Crystal record: ScAuCd (P4/mmm)

ScAuCd was built from ScAuAg (P4/mmm) by replacing Ag by Cd.

How was it computed?
VASP relaxed the cell in r2SCAN, with PBE PAW potentials (Sc_sv, Cd, Au), a 450 eV cutoff, Gaussian smearing of 0.1 eV. A copy was also relaxed with PBEsol (VASP), the machine-learned potential PET-OMAD-S and TM (VASP).

Computing times, on virtual CPUs of a shared AMD EPYC server
Method | k-points | One run
r2SCAN (VASP) | 10×10×4 | 4.8 min on 1 CPU
PBEsol (VASP) | 10×10×4 | 2.3 min on 1 CPU
TM (VASP) | 10×10×4 | 3.3 min on 8 CPUs
PET-OMAD-S | n/a | under 1 s on 1 CPU
One run is the wall time to compute the 6-atom cell from scratch, at fixed geometry with those k-points, plus any analysis of its bands, orbitals and charges, which differs between methods.

r2SCAN: This metal's shear constants change too much with the k-mesh or smearing to give. TM is Tao and Mo's meta-GGA, which comes from an expansion of the density matrix. The density of states is a broadened average over interpolated bands, and can be 20% or more from the value at the Fermi level itself.

Where are the atoms?
The crystal is tetragonal (P4/mmm). Its primitive cell in POSCAR format:
ScAuCd
1.0
3.5869 0 0
0 3.5869 0
0 0 9.1512
Sc Cd Au
2 2 2
Direct
0 0 0
0.5 0.5 0.5
0 0 0.3255
0 0 0.6745
0.5 0.5 0.1636
0.5 0.5 0.8364

What does the calculation predict?
Property | r2SCAN | PBEsol | PET-OMAD-S | TM
Formation energy (eV/atom) | −0.544 | −0.530 | −0.529 | −0.465
Volume per atom (Å³) | 19.62 | 19.03 | 19.07 | 19.23
Bulk modulus (GPa) | 97 | 102 | 94 | n/a
Density of states at E_F (states/eV per atom) | 0.45 | 0.49 | n/a | 0.49
Highest phonon at Γ (cm⁻¹) | n/a | 246 | 237 | n/a

It has no band gap in r2SCAN, and the states at the Fermi level are mainly Sc d.

What is known of its stability?
At 0 K, PBEsol finds no imaginary vibration at the zone centre.